Crystal record: ZrW2SSe5 (P3m1)

ZrW2SSe5 was built from ZrSn2SSe5 (P3m1; itself made from SnSe2 by substitution) by replacing Sn by W.

Structure relaxed by r2SCAN+rVV10 in our DFT code. Also run on that structure: the hybrid HSE06 (VASP). Relaxed separately: rVV10 (our DFT code).

Computing times, on virtual CPUs of a shared AMD EPYC server
Method | k-points | One run
r2SCAN+rVV10 (our DFT code) | 10×10×2 | 83 s on 1 CPU
rVV10 (our DFT code) | 10×10×2 | 49 s on 1 CPU
r2SCAN (VASP) | 10×10×2 | not given
MS-PBEl (VASP) | 10×10×2 | not given
HSE06 (VASP) | 10×10×2 | not given
One run is the wall time to compute the 9-atom cell from scratch, at fixed geometry with those k-points, plus any analysis of its bands, orbitals and charges, which differs between methods. HSE06 (VASP) takes its exact exchange from every second k-point along each axis.

A machine-learned potential finds that this structure, once disturbed, distorts and gains at least 114 meV per atom. The formation energy's elemental references include the S8 molecule. HSE06 tends to make a metal's bands too wide and its moments too large, so a GGA is often nearer to measurement. The density of states is a broadened average over interpolated bands, and can be 20% or more from the value at the Fermi level itself.

The crystal is trigonal (P3m1). Its primitive cell in extended XYZ format, in Å:
9
Lattice="3.4837 0 0 -1.7419 3.017 0 0 0 18.5028" pbc="T T T"
S 0 2.011 13.966
Se 1.742 1.006 4.575
Se 0 2.011 1.549
Se 1.742 1.006 10.725
Se 0 2.011 7.75
Se 1.742 1.006 16.876
Zr 0 0 12.447
W 0 0 18.463
W 0 0 6.163

Property | r2SCAN+rVV10 | HSE06 | rVV10
Formation energy (eV/atom) | −0.736 | n/a | −0.598
Volume per atom (Å³) | 21.61 | n/a | 22.24
Bulk modulus (GPa) | n/a | n/a | 43
Density of states at E_F (states/eV per atom) | 0.32 | 0.19 | 0.39
Shear modulus (GPa) | n/a | n/a | 28
Highest phonon at Γ (cm⁻¹) | 366 | n/a | 344

It has no band gap in r2SCAN+rVV10, and the states at the Fermi level are mainly W d and Se p. It has none in HSE06 either.

At 0 K, r2SCAN+rVV10 finds no imaginary vibration at the zone centre.